Computed properties of SrScGeH (P-6m2)

This crystal was modelled from SrAlGeH (P3m1) by replacing Al by Sc.

Structure relaxed by PBEsol in the program VASP. Relaxed separately: the machine-learned potential PET-OMat-S+D3(BJ), r2SCAN (GPAW) and LDA (GPAW).

Computing times, on virtual CPUs of a shared server
Method | k-points | One run
PBEsol (VASP) | 8×8×6 | not given
LDA (GPAW) | 8×8×6 | 30 s on 2 CPUs
r2SCAN (GPAW) | 8×8×6 | 81 s on 2 CPUs
PET-OMat-S+D3(BJ) | n/a | under 1 s on 1 CPU
One run is the wall time to compute the 4-atom cell from scratch, at fixed geometry with those k-points, plus any analysis of its bands, orbitals and charges, which differs between methods.

data_SrScGeH
_symmetry_space_group_name_H-M 'P-6m2'
_symmetry_Int_Tables_number 187
_cell_length_a 4.591
_cell_length_b 4.591
_cell_length_c 4.439
_cell_angle_alpha 90
_cell_angle_beta 90
_cell_angle_gamma 120
loop_
_atom_site_label
_atom_site_fract_x
_atom_site_fract_y
_atom_site_fract_z
H1 0 0 0
Sc1 0 0 0.5
Ge1 0.6667 0.3333 0.5
Sr1 0.3333 0.6667 0

Sr has 3 H at 2.65 Å; Sc has 3 Ge at 2.65 and 2 H at 2.22 Å.

Property | PBEsol | PET-OMat-S+D3(BJ) | r2SCAN | LDA
Band gap (eV) | 0.00 | n/a | 0.11 | 0.00
Formation energy (eV/atom) | −0.606 | −0.624 | −0.680 | n/a
Volume per atom (Å³) | 20.26 | 20.23 | 21.00 | 19.52
Bulk modulus (GPa) | 54 | 54 | 54 | 59
Shear modulus (GPa) | 31 | 30 | 31 | 32
Debye temperature from elasticity (K) | 327 | 323 | 332 | 335
Highest TO phonon at Γ (cm⁻¹) | 801 | 822 | 693 | 866

It has no band gap in PBEsol.

At 0 K, PBEsol finds no imaginary vibration at the zone centre.